Crystal record: InBGaAl2As5 (R3m)

InBGaAl2As5 was built from In2GaAl2P5 (R3m; itself made from AlP by substitution) by replacing 50% of the In by B in an ordered pattern, then replacing P by As.

The DFT code relaxed the cell in PBEsol, with the DFT code's soft PAW datasets, plane waves to 420 eV, Gaussian smearing of 0.02 eV. A copy was also relaxed with the machine-learned potential PET-OMAD-S and r2SCAN.

Computing times, on virtual CPUs of a shared Intel Xeon (Granite Rapids) server
Method | k-points | One run
PBEsol | 8×8×8 | 4.4 min on 1 CPU
r2SCAN | 8×8×8 | 2.5 min on 2 CPUs
PET-OMAD-S | n/a | under 1 s on 1 CPU
One run is the wall time to compute the 10-atom cell from scratch, at fixed geometry with those k-points, plus any analysis of its bands, orbitals and charges, which differs between methods.

The crystal is trigonal (R3m). Its primitive cell in JSON:
{"lattice_angstrom": [[1.9703, 1.1376, 16.3285], [-1.9703, 1.1376, 16.3285], [0.0, -2.2751, 16.3285]], "species": ["Al", "Al", "As", "As", "As", "As", "As", "Ga", "B", "In"], "fractional": [[0.9963, 0.9963, 0.9963], [0.5954, 0.5954, 0.5954], [0.6454, 0.6454, 0.6454], [0.2444, 0.2444, 0.2444], [0.8562, 0.8562, 0.8562], [0.4556, 0.4556, 0.4556], [0.0459, 0.0459, 0.0459], [0.8063, 0.8063, 0.8063], [0.2021, 0.2021, 0.2021], [0.4024, 0.4024, 0.4024]]}

Method | Formation energy (eV/atom) | Volume per atom (Å³) | Bulk modulus (GPa) | Highest TO phonon at Γ (cm⁻¹)
PBEsol | −0.116 | 21.96 | n/a | 618
PET-OMAD-S | −0.118 | 21.99 | 69 | 614
r2SCAN | −0.270 | 22.14 | n/a | n/a

It has no band gap in PBEsol.

At 0 K, PBEsol finds no imaginary vibration at the zone centre.